Relaxed structures: ZnTiO3

In ZnTiO3, one Ti atom in 14 was replaced by In or Ta. All runs used one cell of 70 atoms, in which the atoms and the lattice relaxed.

ZnTiO3 (R3c), relaxed in r2SCAN+D3(BJ):
{"group": "R3c", "cell": {"a": 5.069, "c": 13.688}, "sites": [["O", "18b", 0.0105, 0.3763, 0.0497], ["Ti", "6a", 0, 0, 0.2793], ["Zn", "6a", 0, 0, 0.4996]]}

In substituting for Ti in ZnTiO3 (R3c), 1 in 14, relaxed in r2SCAN:
{"group": "R3", "cell": {"a": 13.49, "c": 13.806}, "sites": [["In", "3a", 0, 0, 0.2194], ["O", "9b", 0.0122, 0.337, 0.9515], ["O", "9b", 0.0158, 0.6824, 0.1152], ["O", "9b", 0.0371, 0.9015, 0.113], ["O", "9b", 0.0386, 0.5543, 0.9516], ["O", "9b", 0.0389, 0.5802, 0.2825], ["O", "9b", 0.0492, 0.8918, 0.4499], ["O", "9b", 0.06, 0.9195, 0.7823], ["O", "9b", 0.0658, 0.5819, 0.6138], ["O", "9b", 0.128, 0.3816, 0.4495], ["O", "9b", 0.1331, 0.055, 0.6162], ["O", "9b", 0.1458, 0.3662, 0.7828], ["O", "9b", 0.1521, 0.0341, 0.2866], ["O", "9b", 0.1539, 0.3947, 0.1212], ["O", "9b", 0.1593, 0.057, 0.9497], ["Ti", "3a", 0, 0, 0.7204], ["Ti", "9b", 0.0453, 0.2358, 0.3887], ["Ti", "9b", 0.0457, 0.2371, 0.8874], ["Ti", "9b", 0.1421, 0.7135, 0.7195], ["Ti", "9b", 0.1435, 0.7155, 0.2209], ["Zn", "3a", 0, 0, 0.5028], ["Zn", "3a", 0, 0, 0.9988], ["Zn", "9b", 0.0442, 0.2381, 0.1707], ["Zn", "9b", 0.0486, 0.2373, 0.6693], ["Zn", "9b", 0.1401, 0.7144, 0.0005], ["Zn", "9b", 0.1422, 0.7146, 0.4998]]}

In substituting for Ti in ZnTiO3 (R3c), 1 in 14, relaxed in PBEsol:
{"group": "R3", "cell": {"a": 13.46, "c": 13.775}, "sites": [["In", "3a", 0, 0, 0.7805], ["O", "9b", 0.0001, 0.6506, 0.218], ["O", "9b", 0.0036, 0.3457, 0.3814], ["O", "9b", 0.0324, 0.4792, 0.5504], ["O", "9b", 0.0343, 0.1526, 0.7136], ["O", "9b", 0.0483, 0.4612, 0.8837], ["O", "9b", 0.0552, 0.133, 0.3835], ["O", "9b", 0.0571, 0.1595, 0.05], ["O", "9b", 0.0618, 0.4873, 0.2116], ["O", "9b", 0.1251, 0.753, 0.0506], ["O", "9b", 0.136, 0.0985, 0.8872], ["O", "9b", 0.1405, 0.0805, 0.2173], ["O", "9b", 0.1507, 0.7512, 0.7195], ["O", "9b", 0.1509, 0.7793, 0.3812], ["O", "9b", 0.1575, 0.1083, 0.5497], ["Ti", "3a", 0, 0, 0.2798], ["Ti", "9b", 0.047, 0.8088, 0.9476], ["Ti", "9b", 0.0491, 0.8102, 0.4462], ["Ti", "9b", 0.1419, 0.4294, 0.7796], ["Ti", "9b", 0.143, 0.4307, 0.2781], ["Zn", "3a", 0, 0, 0.0015], ["Zn", "3a", 0, 0, 0.4972], ["Zn", "9b", 0.0476, 0.8065, 0.6667], ["Zn", "9b", 0.0479, 0.8088, 0.1672], ["Zn", "9b", 0.139, 0.4284, 0.4965], ["Zn", "9b", 0.1449, 0.4295, 0.9978]]}

In substituting for Ti in ZnTiO3 (R3c), 1 in 14, relaxed in r2SCAN+D3(BJ):
{"group": "R3", "cell": {"a": 13.453, "c": 13.743}, "sites": [["In", "3a", 0, 0, 0.2196], ["O", "9b", 0.0122, 0.3372, 0.9517], ["O", "9b", 0.0159, 0.6824, 0.1153], ["O", "9b", 0.0373, 0.9016, 0.113], ["O", "9b", 0.0387, 0.5543, 0.9518], ["O", "9b", 0.0389, 0.5801, 0.2826], ["O", "9b", 0.049, 0.8917, 0.4499], ["O", "9b", 0.0601, 0.9194, 0.7825], ["O", "9b", 0.0657, 0.5821, 0.6139], ["O", "9b", 0.1282, 0.3817, 0.4497], ["O", "9b", 0.133, 0.0548, 0.6163], ["O", "9b", 0.1455, 0.366, 0.7829], ["O", "9b", 0.1523, 0.0344, 0.2865], ["O", "9b", 0.154, 0.3946, 0.1213], ["O", "9b", 0.1593, 0.0571, 0.9499], ["Ti", "3a", 0, 0, 0.7203], ["Ti", "9b", 0.0454, 0.2361, 0.3885], ["Ti", "9b", 0.0458, 0.2372, 0.8873], ["Ti", "9b", 0.1422, 0.7136, 0.7193], ["Ti", "9b", 0.1435, 0.7156, 0.2206], ["Zn", "3a", 0, 0, 0.5026], ["Zn", "3a", 0, 0, 0.9988], ["Zn", "9b", 0.0442, 0.2381, 0.1704], ["Zn", "9b", 0.0487, 0.2372, 0.6691], ["Zn", "9b", 0.14, 0.7143, 0.0004], ["Zn", "9b", 0.1421, 0.7145, 0.4997]]}

Ta substituting for Ti in ZnTiO3 (R3c), 1 in 14, spin-polarized, relaxed in r2SCAN:
{"group": "R3", "cell": {"a": 13.48, "c": 13.762}, "sites": [["O", "9b", 0.0017, 0.6531, 0.7843], ["O", "9b", 0.0163, 0.3428, 0.9513], ["O", "9b", 0.0338, 0.9038, 0.118], ["O", "9b", 0.0386, 0.5794, 0.2855], ["O", "9b", 0.0402, 0.5544, 0.9502], ["O", "9b", 0.0497, 0.8911, 0.4506], ["O", "9b", 0.062, 0.9212, 0.7845], ["O", "9b", 0.0651, 0.5804, 0.618], ["O", "9b", 0.1278, 0.3789, 0.4512], ["O", "9b", 0.1337, 0.0563, 0.6175], ["O", "9b", 0.1363, 0.0325, 0.2847], ["O", "9b", 0.1442, 0.3672, 0.7854], ["O", "9b", 0.1576, 0.3982, 0.117], ["O", "9b", 0.1609, 0.0573, 0.951], ["Ta", "3a", 0, 0, 0.2147], ["Ti", "3a", 0, 0, 0.7201], ["Ti", "9b", 0.0489, 0.2402, 0.8866], ["Ti", "9b", 0.049, 0.2396, 0.3874], ["Ti", "9b", 0.1422, 0.7142, 0.22], ["Ti", "9b", 0.1422, 0.7166, 0.7175], ["Zn", "3a", 0, 0, 0.5015], ["Zn", "3a", 0, 0, 0.9889], ["Zn", "9b", 0.0466, 0.2366, 0.6667], ["Zn", "9b", 0.0491, 0.2426, 0.165], ["Zn", "9b", 0.1406, 0.714, 0.0026], ["Zn", "9b", 0.1431, 0.7135, 0.4998]]}

Ta substituting for Ti in ZnTiO3 (R3c), 1 in 14, spin-polarized, relaxed in PBEsol:
{"group": "R3", "cell": {"a": 13.446, "c": 13.725}, "sites": [["O", "9b", 0.0018, 0.6531, 0.7848], ["O", "9b", 0.0165, 0.3427, 0.9518], ["O", "9b", 0.0336, 0.9034, 0.1181], ["O", "9b", 0.0388, 0.5798, 0.2857], ["O", "9b", 0.04, 0.554, 0.9506], ["O", "9b", 0.0499, 0.891, 0.4513], ["O", "9b", 0.0621, 0.9214, 0.785], ["O", "9b", 0.0657, 0.5806, 0.6187], ["O", "9b", 0.1275, 0.379, 0.4517], ["O", "9b", 0.1337, 0.0565, 0.618], ["O", "9b", 0.1363, 0.0324, 0.2853], ["O", "9b", 0.1449, 0.3672, 0.7859], ["O", "9b", 0.1579, 0.3985, 0.1174], ["O", "9b", 0.1612, 0.0573, 0.9516], ["Ta", "3a", 0, 0, 0.2139], ["Ti", "3a", 0, 0, 0.7194], ["Ti", "9b", 0.0489, 0.2402, 0.8857], ["Ti", "9b", 0.0492, 0.2397, 0.3865], ["Ti", "9b", 0.142, 0.7163, 0.7166], ["Ti", "9b", 0.1427, 0.7145, 0.219], ["Zn", "3a", 0, 0, 0.5006], ["Zn", "3a", 0, 0, 0.9877], ["Zn", "9b", 0.0469, 0.2368, 0.6662], ["Zn", "9b", 0.0489, 0.2426, 0.1644], ["Zn", "9b", 0.1404, 0.7138, 0.002], ["Zn", "9b", 0.1431, 0.7136, 0.4993]]}

Ta substituting for Ti in ZnTiO3 (R3c), 1 in 14, spin-polarized, relaxed in r2SCAN+D3(BJ):
{"group": "R3", "cell": {"a": 13.443, "c": 13.699}, "sites": [["O", "9b", 0.0016, 0.6531, 0.7845], ["O", "9b", 0.0163, 0.3429, 0.9515], ["O", "9b", 0.034, 0.904, 0.1179], ["O", "9b", 0.0386, 0.5793, 0.2855], ["O", "9b", 0.0404, 0.5544, 0.9503], ["O", "9b", 0.0495, 0.891, 0.4508], ["O", "9b", 0.062, 0.9211, 0.7847], ["O", "9b", 0.0652, 0.5806, 0.6182], ["O", "9b", 0.1279, 0.3791, 0.4515], ["O", "9b", 0.1336, 0.0561, 0.6177], ["O", "9b", 0.1365, 0.0326, 0.2849], ["O", "9b", 0.1441, 0.3671, 0.7856], ["O", "9b", 0.1577, 0.3982, 0.1171], ["O", "9b", 0.1609, 0.0574, 0.9513], ["Ta", "3a", 0, 0, 0.2146], ["Ti", "3a", 0, 0, 0.7199], ["Ti", "9b", 0.0489, 0.2402, 0.8862], ["Ti", "9b", 0.0491, 0.2397, 0.3871], ["Ti", "9b", 0.1421, 0.7165, 0.7171], ["Ti", "9b", 0.1424, 0.7143, 0.2196], ["Zn", "3a", 0, 0, 0.5012], ["Zn", "3a", 0, 0, 0.9889], ["Zn", "9b", 0.0467, 0.2367, 0.6665], ["Zn", "9b", 0.049, 0.2425, 0.1647], ["Zn", "9b", 0.1405, 0.7139, 0.0023], ["Zn", "9b", 0.1431, 0.7135, 0.4996]]}
